Relaxed structures: ZrO2

Films of ZrO2 with (110) faces were cut to different thicknesses. Each has the bulk's composition, and bare surfaces. The in-plane lattice was held at the bulk's, and all atoms relaxed.

The (110) surface of ZrO2 (P21/c), 3.6 Å film, relaxed in HSE06:
12
Lattice="5.3229 0.0016 0 -0.8586 7.2669 0 0 0 15.2442" pbc="T T F"
O 0.006 1.063 6.582
O 0.039 4.228 6.603
O 2.837 1.005 6.706
O 2.835 4.633 6.831
Zr 4.017 2.767 7.164
Zr 3.225 6.656 7.175
Zr 1.307 0.979 8.081
Zr 1.24 4.357 8.069
O 1.63 6.379 8.413
O 2.487 2.74 8.538
O 4.427 6.784 8.641
O -0.005 2.681 8.662

The (110) surface of ZrO2 (P21/c), 3.6 Å film, relaxed in PBEsol:
12
Lattice="5.295 0.0001 0 -0.8562 7.2611 0 0 0 15.2442" pbc="T T F"
O 0.005 1.066 6.577
O 0.014 4.253 6.609
O 2.815 0.999 6.694
O 2.797 4.619 6.816
Zr 3.989 2.761 7.165
Zr 3.215 6.638 7.165
Zr 1.306 0.98 8.08
Zr 1.224 4.364 8.079
O 1.642 6.383 8.428
O 2.48 2.742 8.55
O 4.425 6.749 8.635
O -0.005 2.675 8.668

The (110) surface of ZrO2 (P21/c), 3.6 Å film, relaxed in r2SCAN:
12
Lattice="5.3311 0.0071 0 -0.8524 7.2902 0 0 0 15.2442" pbc="T T F"
O 0.012 1.07 6.579
O 0.002 4.291 6.623
O 2.845 1.005 6.698
O 2.803 4.641 6.81
Zr 4.015 2.783 7.165
Zr 3.254 6.661 7.159
Zr 1.321 0.98 8.079
Zr 1.23 4.393 8.085
O 1.68 6.413 8.435
O 2.491 2.759 8.546
O 4.482 6.762 8.621
O -0.007 2.687 8.666

The (110) surface of ZrO2 (P21/c), 3.6 Å film, relaxed in r2SCAN+D3(BJ)-ATM:
12
Lattice="5.3094 0.0103 0 -0.8446 7.2805 0 0 0 15.2442" pbc="T T F"
O 0.016 1.068 6.58
O -0.015 4.309 6.633
O 2.834 1 6.697
O 2.773 4.632 6.798
Zr 3.995 2.783 7.161
Zr 3.254 6.644 7.151
Zr 1.321 0.979 8.083
Zr 1.218 4.398 8.093
O 1.699 6.41 8.446
O 2.483 2.762 8.548
O 4.487 6.734 8.611
O -0.009 2.684 8.664

The (110) surface of ZrO2 (P21/c), 7.3 Å film, relaxed in HSE06:
24
Lattice="5.3229 0.0016 0 -0.8586 7.2669 0 0 0 18.873" pbc="T T F"
O -0.099 1.078 6.603
O 2.721 1.116 6.62
O 0.107 4.106 6.686
O 2.846 4.659 6.855
Zr 3.064 6.72 7.001
Zr 3.938 2.808 7.091
Zr 1.241 0.977 8.145
Zr 1.212 4.379 8.247
O 1.451 6.447 8.167
O 2.447 2.717 8.582
O 4.147 6.773 8.602
O -0.193 2.653 8.759
O 0.195 4.835 10.114
O 1.178 0.716 10.271
O 2.878 4.773 10.291
Zr 4.114 3.11 10.626
O 3.874 1.043 10.706
Zr 4.084 6.513 10.728
Zr 1.387 4.681 11.782
Zr 2.261 0.77 11.872
O 2.479 2.831 12.018
O -0.105 3.381 12.187
O 0.101 6.41 12.27
O 2.604 6.373 12.253

The (110) surface of ZrO2 (P21/c), 7.3 Å film, relaxed in PBEsol:
24
Lattice="5.295 0.0001 0 -0.8562 7.2611 0 0 0 18.873" pbc="T T F"
O -0.083 1.076 6.593
O 2.709 1.118 6.617
O 0.147 4.089 6.692
O 2.86 4.642 6.871
Zr 3.055 6.709 6.997
Zr 3.945 2.795 7.101
Zr 1.25 0.974 8.146
O 1.449 6.435 8.178
Zr 1.237 4.363 8.275
O 2.483 2.697 8.622
O 4.127 6.772 8.602
O -0.151 2.639 8.774
O 0.152 4.843 10.099
O 1.168 0.709 10.271
O 2.812 4.784 10.251
Zr 4.058 3.119 10.598
O 3.847 1.046 10.695
Zr 4.046 6.508 10.727
Zr 1.35 4.686 11.772
Zr 2.24 0.773 11.876
O 2.435 2.84 12.002
O -0.147 3.393 12.181
O 0.083 6.406 12.28
O 2.586 6.364 12.256

The (110) surface of ZrO2 (P21/c), 7.3 Å film, relaxed in r2SCAN:
24
Lattice="5.3311 0.0071 0 -0.8524 7.2902 0 0 0 18.873" pbc="T T F"
O -0.078 1.082 6.59
O 2.738 1.127 6.612
O 0.133 4.128 6.688
O 2.871 4.671 6.854
Zr 3.093 6.743 6.988
Zr 3.966 2.823 7.087
Zr 1.26 0.982 8.144
O 1.481 6.473 8.179
Zr 1.239 4.397 8.264
O 2.482 2.722 8.602
O 4.176 6.795 8.594
O -0.168 2.655 8.762
O 0.178 4.858 10.111
O 1.165 0.725 10.279
O 2.859 4.797 10.271
Zr 4.102 3.123 10.609
O 3.86 1.046 10.694
Zr 4.081 6.538 10.729
Zr 1.375 4.697 11.786
Zr 2.249 0.777 11.885
O 2.47 2.849 12.019
O -0.123 3.385 12.185
O 0.088 6.43 12.283
O 2.603 6.393 12.261

The (110) surface of ZrO2 (P21/c), 7.3 Å film, relaxed in r2SCAN+D3(BJ)-ATM:
24
Lattice="5.3094 0.0103 0 -0.8446 7.2805 0 0 0 18.873" pbc="T T F"
O -0.069 1.081 6.589
O 2.729 1.127 6.612
O 0.142 4.127 6.691
O 2.864 4.665 6.854
Zr 3.09 6.735 6.985
Zr 3.959 2.822 7.085
Zr 1.262 0.982 8.15
O 1.49 6.468 8.19
Zr 1.243 4.395 8.273
O 2.487 2.72 8.609
O 4.171 6.786 8.591
O -0.156 2.651 8.762
O 0.171 4.852 10.111
O 1.152 0.728 10.282
O 2.837 4.794 10.264
Zr 4.081 3.119 10.6
O 3.834 1.046 10.683
Zr 4.062 6.532 10.723
Zr 1.365 4.692 11.788
Zr 2.234 0.779 11.888
O 2.459 2.849 12.019
O -0.127 3.376 12.182
O 0.083 6.422 12.284
O 2.595 6.387 12.261

The (110) surface of ZrO2 (P21/c), 10.9 Å film, relaxed in HSE06:
36
Lattice="5.3229 0.0016 0 -0.8586 7.2669 0 0 0 22.5019" pbc="T T F"
O -0.075 1.084 6.595
O 2.734 1.154 6.639
O 0.181 4.094 6.723
O 2.899 4.666 6.89
Zr 3.062 6.744 6.967
Zr 3.995 2.824 7.083
O 1.429 6.445 8.115
Zr 1.26 0.98 8.183
Zr 1.257 4.395 8.323
O 2.527 2.722 8.643
O 4.115 6.827 8.583
O -0.144 2.635 8.768
O 0.089 4.821 10.135
O 2.768 4.879 10.208
O 1.225 0.592 10.288
Zr 3.972 3.14 10.481
Zr 4.011 6.563 10.655
O 3.889 1.085 10.778
O 2.296 2.881 11.724
Zr 1.315 4.671 11.847
Zr 2.213 0.826 12.02
O -0.362 3.372 12.214
O 2.558 6.354 12.294
O -0.085 6.411 12.367
O 1.006 1.33 13.734
O 3.658 1.245 13.859
O 1.212 4.406 13.919
Zr 4.069 6.839 14.179
Zr 4.925 2.986 14.319
O 3.897 4.788 14.386
Zr 2.19 1.142 15.419
Zr 2.264 4.489 15.535
O 2.427 6.567 15.612
O -0.177 7.138 15.779
O 3.451 2.813 15.863
O 0.937 2.881 15.907

The (110) surface of ZrO2 (P21/c), 10.9 Å film, relaxed in PBEsol:
36
Lattice="5.295 0.0001 0 -0.8562 7.2611 0 0 0 22.5019" pbc="T T F"
O -0.072 1.071 6.588
O 2.71 1.143 6.632
O 0.199 4.064 6.711
O 2.898 4.643 6.901
Zr 3.044 6.723 6.966
Zr 3.98 2.8 7.091
O 1.407 6.421 8.113
Zr 1.257 0.971 8.182
Zr 1.257 4.369 8.33
O 4.079 6.822 8.592
O 2.53 2.697 8.662
O -0.126 2.62 8.78
O 0.071 4.82 10.124
O 2.732 4.881 10.193
O 1.238 0.573 10.283
Zr 3.945 3.143 10.476
Zr 3.991 6.551 10.664
O 3.889 1.088 10.789
O 2.263 2.873 11.713
Zr 1.304 4.671 11.837
Zr 2.206 0.819 12.026
O -0.381 3.388 12.219
O 2.563 6.341 12.309
O -0.071 6.403 12.378
O 0.982 1.341 13.722
O 3.621 1.264 13.84
O 1.216 4.401 13.91
Zr 4.039 6.853 14.172
Zr 4.894 2.991 14.32
O 3.888 4.801 14.389
Zr 2.171 1.161 15.411
Zr 2.252 4.499 15.536
O 2.397 6.579 15.601
O -0.199 7.158 15.791
O 3.441 2.819 15.87
O 0.929 2.89 15.914

The (110) surface of ZrO2 (P21/c), 10.9 Å film, relaxed in r2SCAN:
36
Lattice="5.3311 0.0071 0 -0.8524 7.2902 0 0 0 22.5019" pbc="T T F"
O -0.06 1.084 6.576
O 2.747 1.159 6.62
O 0.196 4.108 6.708
O 2.918 4.676 6.878
Zr 3.087 6.764 6.948
Zr 4.013 2.834 7.07
O 1.451 6.467 8.112
Zr 1.275 0.983 8.173
Zr 1.272 4.409 8.32
O 2.544 2.726 8.643
O 4.138 6.847 8.573
O -0.131 2.638 8.764
O 0.094 4.839 10.128
O 2.774 4.901 10.197
O 1.232 0.594 10.285
Zr 3.984 3.155 10.476
Zr 4.024 6.586 10.653
O 3.9 1.092 10.775
O 2.298 2.894 11.727
Zr 1.322 4.69 11.849
Zr 2.215 0.831 12.026
O -0.365 3.385 12.217
O 2.572 6.375 12.305
O -0.079 6.43 12.374
O 0.998 1.341 13.738
O 3.654 1.26 13.858
O 1.208 4.429 13.929
Zr 4.074 6.868 14.182
Zr 4.924 3.003 14.329
O 3.895 4.81 14.39
Zr 2.186 1.152 15.432
Zr 2.259 4.512 15.554
O 2.428 6.6 15.624
O -0.181 7.161 15.794
O 3.452 2.827 15.882
O 0.927 2.895 15.926

The (110) surface of ZrO2 (P21/c), 10.9 Å film, relaxed in r2SCAN+D3(BJ)-ATM:
36
Lattice="5.3094 0.0103 0 -0.8446 7.2805 0 0 0 22.5019" pbc="T T F"
O -0.052 1.081 6.576
O 2.737 1.158 6.62
O 0.203 4.106 6.709
O 2.911 4.669 6.879
Zr 3.084 6.755 6.947
Zr 4.003 2.832 7.07
O 1.455 6.459 8.119
Zr 1.276 0.983 8.179
Zr 1.273 4.404 8.327
O 2.543 2.723 8.649
O 4.129 6.84 8.573
O -0.121 2.635 8.766
O 0.093 4.834 10.129
O 2.76 4.897 10.195
O 1.231 0.592 10.287
Zr 3.969 3.152 10.473
Zr 4.012 6.579 10.651
O 3.888 1.094 10.775
O 2.288 2.891 11.727
Zr 1.319 4.686 11.851
Zr 2.206 0.832 12.029
O -0.365 3.382 12.215
O 2.571 6.368 12.307
O -0.071 6.421 12.373
O 0.987 1.34 13.736
O 3.632 1.262 13.853
O 1.202 4.425 13.929
Zr 4.058 6.861 14.175
Zr 4.9 3.002 14.323
O 3.876 4.806 14.383
Zr 2.173 1.153 15.432
Zr 2.247 4.51 15.555
O 2.42 6.596 15.623
O -0.181 7.149 15.793
O 3.439 2.827 15.881
O 0.919 2.893 15.926
